Relaxed structures: CdZn3Se2Te2

A uniaxial stress strained CdZn3Se2Te2 along [11-20]. Positive strain is tensile. Indices refer to the conventional cell of the ordered crystal (R3m). The atoms and the rest of the lattice relaxed, so that the only stress is the imposed one.

CdZn3Se2Te2 (R3m), relaxed in HSE06 (our DFT code):
{"group": "R3m", "cell": {"a": 4.253, "c": 42.124}, "sites": [["Cd", "3a", 0, 0, 0.4961], ["Se", "3a", 0, 0, 0.4335], ["Se", "3a", 0, 0, 0.939], ["Te", "3a", 0, 0, 0.1924], ["Te", "3a", 0, 0, 0.6866], ["Zn", "3a", 0, 0, 0.2553], ["Zn", "3a", 0, 0, 0.7496], ["Zn", "3a", 0, 0, 0.9975]]}

CdZn3Se2Te2 (R3m), relaxed in PBEsol (our DFT code):
{"group": "R3m", "cell": {"a": 4.2, "c": 41.65}, "sites": [["Cd", "3a", 0, 0, 0.4958], ["Se", "3a", 0, 0, 0.4332], ["Se", "3a", 0, 0, 0.939], ["Te", "3a", 0, 0, 0.1927], ["Te", "3a", 0, 0, 0.6866], ["Zn", "3a", 0, 0, 0.2555], ["Zn", "3a", 0, 0, 0.7496], ["Zn", "3a", 0, 0, 0.9975]]}

CdZn3Se2Te2 (R3m), relaxed in r2SCAN (our DFT code):
{"group": "R3m", "cell": {"a": 4.232, "c": 41.975}, "sites": [["Cd", "3a", 0, 0, 0.4959], ["Se", "3a", 0, 0, 0.4332], ["Se", "3a", 0, 0, 0.9392], ["Te", "3a", 0, 0, 0.1928], ["Te", "3a", 0, 0, 0.6865], ["Zn", "3a", 0, 0, 0.2555], ["Zn", "3a", 0, 0, 0.7494], ["Zn", "3a", 0, 0, 0.9975]]}

CdZn3Se2Te2 (R3m), relaxed in N12 (VASP):
{"group": "R3m", "cell": {"a": 4.219, "c": 41.748}, "sites": [["Cd", "3a", 0, 0, 0.4962], ["Se", "3a", 0, 0, 0.4334], ["Se", "3a", 0, 0, 0.939], ["Te", "3a", 0, 0, 0.1925], ["Te", "3a", 0, 0, 0.6865], ["Zn", "3a", 0, 0, 0.2553], ["Zn", "3a", 0, 0, 0.7496], ["Zn", "3a", 0, 0, 0.9975]]}

CdZn3Se2Te2 (R3m), relaxed in r2SCAN+D3(BJ) (our DFT code):
{"group": "R3m", "cell": {"a": 4.205, "c": 41.76}, "sites": [["Cd", "3a", 0, 0, 0.4958], ["Se", "3a", 0, 0, 0.4331], ["Se", "3a", 0, 0, 0.9391], ["Te", "3a", 0, 0, 0.1929], ["Te", "3a", 0, 0, 0.6866], ["Zn", "3a", 0, 0, 0.2556], ["Zn", "3a", 0, 0, 0.7495], ["Zn", "3a", 0, 0, 0.9975]]}

CdZn3Se2Te2 (R3m), relaxed in WC (SIESTA):
{"group": "R3m", "cell": {"a": 4.229, "c": 41.905}, "sites": [["Cd", "3a", 0, 0, 0.4959], ["Se", "3a", 0, 0, 0.4333], ["Se", "3a", 0, 0, 0.9386], ["Te", "3a", 0, 0, 0.1925], ["Te", "3a", 0, 0, 0.6868], ["Zn", "3a", 0, 0, 0.2556], ["Zn", "3a", 0, 0, 0.7501], ["Zn", "3a", 0, 0, 0.9972]]}

CdZn3Se2Te2 (R3m), +0.75% uniaxial strain along [11-20], relaxed in HSE06 (our DFT code):
{"group": "Cm", "cell": {"a": 7.346, "b": 4.285, "c": 14.242, "beta": 100.13}, "sites": [["Cd", "2a", 0.4974, 0, 0.4886], ["Se", "2a", 0.4329, 0, 0.3003], ["Se", "2a", 0.4384, 0.5, 0.8168], ["Te", "2a", 0.1863, 0.5, 0.0597], ["Te", "2a", 0.1923, 0, 0.5769], ["Zn", "2a", 0.2495, 0.5, 0.249], ["Zn", "2a", 0.2552, 0, 0.7659], ["Zn", "2a", 0.4981, 0.5, 0.9927]]}

CdZn3Se2Te2 (R3m), +0.75% uniaxial strain along [11-20], relaxed in PBEsol (our DFT code):
{"group": "Cm", "cell": {"a": 7.252, "b": 4.232, "c": 14.082, "beta": 100.12}, "sites": [["Cd", "2a", 0.497, 0, 0.4878], ["Se", "2a", 0.4325, 0, 0.2994], ["Se", "2a", 0.4385, 0.5, 0.817], ["Te", "2a", 0.1862, 0.5, 0.0596], ["Te", "2a", 0.1924, 0, 0.5778], ["Zn", "2a", 0.2495, 0.5, 0.249], ["Zn", "2a", 0.2556, 0, 0.7667], ["Zn", "2a", 0.4982, 0.5, 0.9927]]}

CdZn3Se2Te2 (R3m), +0.75% uniaxial strain along [11-20], relaxed in r2SCAN (our DFT code):
{"group": "Cm", "cell": {"a": 7.309, "b": 4.264, "c": 14.192, "beta": 100.12}, "sites": [["Cd", "2a", 0.4972, 0, 0.488], ["Se", "2a", 0.4325, 0, 0.2994], ["Se", "2a", 0.4386, 0.5, 0.8174], ["Te", "2a", 0.1862, 0.5, 0.0594], ["Te", "2a", 0.1927, 0, 0.5781], ["Zn", "2a", 0.2493, 0.5, 0.2485], ["Zn", "2a", 0.2554, 0, 0.7666], ["Zn", "2a", 0.4982, 0.5, 0.9927]]}

CdZn3Se2Te2 (R3m), +0.75% uniaxial strain along [11-20], relaxed in r2SCAN+D3(BJ) (our DFT code):
{"group": "Cm", "cell": {"a": 7.261, "b": 4.236, "c": 14.119, "beta": 100.12}, "sites": [["Cd", "2a", 0.4971, 0, 0.4876], ["Se", "2a", 0.4324, 0, 0.2991], ["Se", "2a", 0.4385, 0.5, 0.8173], ["Te", "2a", 0.1862, 0.5, 0.0595], ["Te", "2a", 0.1928, 0, 0.5784], ["Zn", "2a", 0.2493, 0.5, 0.2486], ["Zn", "2a", 0.2555, 0, 0.7669], ["Zn", "2a", 0.4981, 0.5, 0.9926]]}

CdZn3Se2Te2 (R3m), +0.75% uniaxial strain along [11-20], relaxed in WC (SIESTA):
{"group": "Cm", "cell": {"a": 7.302, "b": 4.261, "c": 14.169, "beta": 100.16}, "sites": [["Cd", "2a", 0.0026, 0.5, 0.5122], ["Se", "2a", 0.0623, 0, 0.1842], ["Se", "2a", 0.0673, 0.5, 0.7003], ["Te", "2a", 0.3074, 0.5, 0.4228], ["Te", "2a", 0.3136, 0, 0.9399], ["Zn", "2a", 0.0021, 0, 0.0082], ["Zn", "2a", 0.2447, 0.5, 0.2329], ["Zn", "2a", 0.2499, 0, 0.7494]]}

CdZn3Se2Te2 (R3m), +1.5% uniaxial strain along [11-20], relaxed in HSE06 (our DFT code):
{"group": "Cm", "cell": {"a": 7.325, "b": 4.317, "c": 14.23, "beta": 100.34}, "sites": [["Cd", "2a", 0.4986, 0, 0.4889], ["Se", "2a", 0.4324, 0, 0.3002], ["Se", "2a", 0.4379, 0.5, 0.8167], ["Te", "2a", 0.1859, 0.5, 0.0595], ["Te", "2a", 0.1922, 0, 0.5767], ["Zn", "2a", 0.2493, 0.5, 0.2492], ["Zn", "2a", 0.255, 0, 0.766], ["Zn", "2a", 0.4988, 0.5, 0.9928]]}

CdZn3Se2Te2 (R3m), +1.5% uniaxial strain along [11-20], relaxed in PBEsol (our DFT code):
{"group": "Cm", "cell": {"a": 7.231, "b": 4.263, "c": 14.069, "beta": 100.35}, "sites": [["Cd", "2a", 0.4981, 0, 0.488], ["Se", "2a", 0.4319, 0, 0.2993], ["Se", "2a", 0.438, 0.5, 0.8168], ["Te", "2a", 0.1859, 0.5, 0.0594], ["Te", "2a", 0.1922, 0, 0.5776], ["Zn", "2a", 0.2494, 0.5, 0.2491], ["Zn", "2a", 0.2556, 0, 0.7668], ["Zn", "2a", 0.4989, 0.5, 0.9929]]}

CdZn3Se2Te2 (R3m), +1.5% uniaxial strain along [11-20], relaxed in r2SCAN (our DFT code):
{"group": "Cm", "cell": {"a": 7.288, "b": 4.296, "c": 14.18, "beta": 100.34}, "sites": [["Cd", "2a", 0.4985, 0, 0.4882], ["Se", "2a", 0.432, 0, 0.2993], ["Se", "2a", 0.438, 0.5, 0.8172], ["Te", "2a", 0.1858, 0.5, 0.0593], ["Te", "2a", 0.1926, 0, 0.5779], ["Zn", "2a", 0.2491, 0.5, 0.2486], ["Zn", "2a", 0.2553, 0, 0.7667], ["Zn", "2a", 0.4988, 0.5, 0.9929]]}

CdZn3Se2Te2 (R3m), +1.5% uniaxial strain along [11-20], relaxed in r2SCAN+D3(BJ) (our DFT code):
{"group": "Cm", "cell": {"a": 7.24, "b": 4.268, "c": 14.107, "beta": 100.35}, "sites": [["Cd", "2a", 0.4984, 0, 0.4878], ["Se", "2a", 0.4317, 0, 0.299], ["Se", "2a", 0.4379, 0.5, 0.8171], ["Te", "2a", 0.1858, 0.5, 0.0594], ["Te", "2a", 0.1928, 0, 0.5782], ["Zn", "2a", 0.2492, 0.5, 0.2487], ["Zn", "2a", 0.2554, 0, 0.767], ["Zn", "2a", 0.4988, 0.5, 0.9928]]}

CdZn3Se2Te2 (R3m), +1.5% uniaxial strain along [11-20], relaxed in WC (SIESTA):
{"group": "Cm", "cell": {"a": 7.278, "b": 4.293, "c": 14.157, "beta": 100.41}, "sites": [["Cd", "2a", 0.4984, 0, 0.488], ["Se", "2a", 0.4319, 0, 0.2996], ["Se", "2a", 0.4371, 0.5, 0.8156], ["Te", "2a", 0.1862, 0.5, 0.0599], ["Te", "2a", 0.1924, 0, 0.577], ["Zn", "2a", 0.25, 0.5, 0.2507], ["Zn", "2a", 0.2552, 0, 0.7672], ["Zn", "2a", 0.4988, 0.5, 0.992]]}

CdZn3Se2Te2 (R3m), +2.25% uniaxial strain along [11-20], relaxed in HSE06 (our DFT code):
{"group": "Cm", "cell": {"a": 7.304, "b": 4.349, "c": 14.218, "beta": 100.55}, "sites": [["Cd", "2a", 0.4998, 0, 0.4891], ["Se", "2a", 0.4319, 0, 0.3001], ["Se", "2a", 0.4373, 0.5, 0.8166], ["Te", "2a", 0.1856, 0.5, 0.0594], ["Te", "2a", 0.1921, 0, 0.5765], ["Zn", "2a", 0.2491, 0.5, 0.2493], ["Zn", "2a", 0.2548, 0, 0.7661], ["Zn", "2a", 0.4994, 0.5, 0.993]]}

CdZn3Se2Te2 (R3m), +2.25% uniaxial strain along [11-20], relaxed in PBEsol (our DFT code):
{"group": "Cm", "cell": {"a": 7.21, "b": 4.295, "c": 14.057, "beta": 100.58}, "sites": [["Cd", "2a", 0.0007, 0.5, 0.5118], ["Se", "2a", 0.0625, 0, 0.1833], ["Se", "2a", 0.0688, 0.5, 0.7008], ["Te", "2a", 0.308, 0.5, 0.4226], ["Te", "2a", 0.3144, 0, 0.9407], ["Zn", "2a", 0.0004, 0, 0.0069], ["Zn", "2a", 0.2444, 0.5, 0.2331], ["Zn", "2a", 0.2507, 0, 0.7507]]}

CdZn3Se2Te2 (R3m), +2.25% uniaxial strain along [11-20], relaxed in r2SCAN (our DFT code):
{"group": "Cm", "cell": {"a": 7.266, "b": 4.327, "c": 14.169, "beta": 100.57}, "sites": [["Cd", "2a", 0.0003, 0.5, 0.5115], ["Se", "2a", 0.0625, 0, 0.1829], ["Se", "2a", 0.0686, 0.5, 0.7008], ["Te", "2a", 0.3074, 0.5, 0.4224], ["Te", "2a", 0.3145, 0, 0.9409], ["Zn", "2a", 0.0006, 0, 0.007], ["Zn", "2a", 0.2449, 0.5, 0.2333], ["Zn", "2a", 0.2512, 0, 0.7513]]}

CdZn3Se2Te2 (R3m), +2.25% uniaxial strain along [11-20], relaxed in N12 (VASP):
{"group": "Cm", "cell": {"a": 7.247, "b": 4.314, "c": 14.091, "beta": 100.54}, "sites": [["Cd", "2a", 0.0001, 0.5, 0.4894], ["Se", "2a", 0.4312, 0, 0.2999], ["Se", "2a", 0.438, 0.5, 0.8165], ["Te", "2a", 0.1855, 0.5, 0.0592], ["Te", "2a", 0.1924, 0, 0.5769], ["Zn", "2a", 0.2481, 0.5, 0.2492], ["Zn", "2a", 0.2553, 0, 0.766], ["Zn", "2a", 0.4993, 0.5, 0.9929]]}

CdZn3Se2Te2 (R3m), +2.25% uniaxial strain along [11-20], relaxed in r2SCAN+D3(BJ) (our DFT code):
{"group": "Cm", "cell": {"a": 7.218, "b": 4.299, "c": 14.096, "beta": 100.59}, "sites": [["Cd", "2a", 0.4997, 0, 0.488], ["Se", "2a", 0.431, 0, 0.2989], ["Se", "2a", 0.4373, 0.5, 0.817], ["Te", "2a", 0.1855, 0.5, 0.0592], ["Te", "2a", 0.1928, 0, 0.578], ["Zn", "2a", 0.249, 0.5, 0.2488], ["Zn", "2a", 0.2553, 0, 0.7671], ["Zn", "2a", 0.4994, 0.5, 0.993]]}

CdZn3Se2Te2 (R3m), +2.25% uniaxial strain along [11-20], relaxed in WC (SIESTA):
{"group": "Cm", "cell": {"a": 7.254, "b": 4.325, "c": 14.146, "beta": 100.66}, "sites": [["Cd", "2a", 0.4996, 0, 0.4883], ["Se", "2a", 0.4311, 0, 0.2995], ["Se", "2a", 0.4365, 0.5, 0.8155], ["Te", "2a", 0.1859, 0.5, 0.0597], ["Te", "2a", 0.1922, 0, 0.5768], ["Zn", "2a", 0.2497, 0.5, 0.2508], ["Zn", "2a", 0.2553, 0, 0.7673], ["Zn", "2a", 0.4996, 0.5, 0.9921]]}

CdZn3Se2Te2 (R3m), +2.25% uniaxial strain along [11-20], other dimensions held, relaxed in HSE06 (our DFT code):
{"group": "Cm", "cell": {"a": 7.366, "b": 4.349, "c": 14.255, "beta": 99.92}, "sites": [["Cd", "2a", 0.0005, 0.5, 0.5107], ["Se", "2a", 0.0617, 0, 0.1833], ["Se", "2a", 0.0683, 0.5, 0.6996], ["Te", "2a", 0.3084, 0.5, 0.4237], ["Te", "2a", 0.3147, 0, 0.9407], ["Zn", "2a", 0.001, 0, 0.007], ["Zn", "2a", 0.2443, 0.5, 0.2342], ["Zn", "2a", 0.2512, 0, 0.7508]]}

CdZn3Se2Te2 (R3m), +2.25% uniaxial strain along [11-20], other dimensions held, relaxed in PBEsol (our DFT code):
{"group": "Cm", "cell": {"a": 7.275, "b": 4.295, "c": 14.093, "beta": 99.91}, "sites": [["Cd", "2a", 0.0012, 0.5, 0.5115], ["Se", "2a", 0.0614, 0, 0.1832], ["Se", "2a", 0.0689, 0.5, 0.7005], ["Te", "2a", 0.3087, 0.5, 0.4228], ["Te", "2a", 0.3147, 0, 0.9408], ["Zn", "2a", 0.0007, 0, 0.0069], ["Zn", "2a", 0.2434, 0.5, 0.2334], ["Zn", "2a", 0.2511, 0, 0.7509]]}

CdZn3Se2Te2 (R3m), +2.25% uniaxial strain along [11-20], other dimensions held, relaxed in r2SCAN (our DFT code):
{"group": "Cm", "cell": {"a": 7.33, "b": 4.327, "c": 14.203, "beta": 99.91}, "sites": [["Cd", "2a", 0.0005, 0.5, 0.5113], ["Se", "2a", 0.0613, 0, 0.1828], ["Se", "2a", 0.0689, 0.5, 0.7005], ["Te", "2a", 0.3079, 0.5, 0.4226], ["Te", "2a", 0.3148, 0, 0.9409], ["Zn", "2a", 0.001, 0, 0.007], ["Zn", "2a", 0.2439, 0.5, 0.2335], ["Zn", "2a", 0.2517, 0, 0.7514]]}

CdZn3Se2Te2 (R3m), +2.25% uniaxial strain along [11-20], other dimensions held, relaxed in r2SCAN+D3(BJ) (our DFT code):
{"group": "Cm", "cell": {"a": 7.282, "b": 4.299, "c": 14.13, "beta": 99.89}, "sites": [["Cd", "2a", 0.0005, 0.5, 0.5117], ["Se", "2a", 0.0614, 0, 0.1829], ["Se", "2a", 0.0694, 0.5, 0.7008], ["Te", "2a", 0.3077, 0.5, 0.4222], ["Te", "2a", 0.3149, 0, 0.9408], ["Zn", "2a", 0.001, 0, 0.007], ["Zn", "2a", 0.2435, 0.5, 0.2332], ["Zn", "2a", 0.2516, 0, 0.7513]]}

CdZn3Se2Te2 (R3m), +2.25% uniaxial strain along [11-20], other dimensions held, relaxed in WC (SIESTA):
{"group": "Cm", "cell": {"a": 7.326, "b": 4.325, "c": 14.18, "beta": 99.92}, "sites": [["Cd", "2a", 0.0005, 0.5, 0.5114], ["Se", "2a", 0.0617, 0, 0.1844], ["Se", "2a", 0.0694, 0.5, 0.7002], ["Te", "2a", 0.3083, 0.5, 0.4234], ["Te", "2a", 0.3152, 0, 0.9404], ["Zn", "2a", 0.0015, 0, 0.0079], ["Zn", "2a", 0.2427, 0.5, 0.2329], ["Zn", "2a", 0.2507, 0, 0.7494]]}
